Crystal record: NiCdZn2 (P4/mmm)

NiCdZn2 was derived from NiHgZn2 (P4/mmm; itself made from AuZn by substitution) by replacing Hg by Cd.

PBE: plane-wave DFT (VASP), gave the structure
PET-OMat-S: machine-learned potential, relaxed for itself

Computing times, on virtual CPUs of a shared server
Method | k-points | One run
PBE (VASP) | 12×12×5 | 1.8 min on 1 CPU
revTPSS (VASP) | 12×12×5 | 7.6 min on 2 CPUs
PET-OMat-S | n/a | under 1 s on 1 CPU
One run is the wall time to compute the 4-atom cell from scratch, at fixed geometry with those k-points, plus any analysis of its bands, orbitals and charges, which differs between methods.

A machine-learned potential finds that this structure, once disturbed, distorts and gains at least 17 meV per atom. The density of states is a broadened average over interpolated bands, and can be 20% or more from the value at the Fermi level itself. The properties listed below are for a state with no moment on Ni. The Fermi velocity is from interpolated bands, which at times puts it 10 to 20% too low.

The crystal is tetragonal (P4/mmm). Its primitive cell in POSCAR format:
NiCdZn2
1.0
2.9189 0 0
0 2.9189 0
0 0 7.2103
Ni Zn Cd
1 2 1
Direct
0 0 0.5
0.5 0.5 0.3016
0.5 0.5 0.6984
0 0 0

At 0 K, PBE finds no imaginary vibration at the zone centre, though PET-OMat-S finds it unstable, with imaginary vibration in a supercell of 64 atoms (down to 42i cm⁻¹).

Property | PBE | PET-OMat-S
Formation energy (eV/atom) | −0.072 | −0.077
Volume per atom (Å³) | 15.36 | 15.30
Bulk modulus (GPa) | n/a | 79
Density of states at E_F (states/eV per atom) | 0.38 | n/a
Highest phonon at Γ (cm⁻¹) | 200 | 201
Mean Fermi velocity (10⁵ m/s) | 6.8 | n/a

It has no band gap in PBE, and the states at the Fermi level are mainly Ni d. With 16×16×6 k-points in place of 12×12×5, PBE gives a mean Fermi velocity of 7.6 × 10⁵ m/s. Local-orbital LDA in the program SIESTA has no result, as it relaxes the parent to another structure.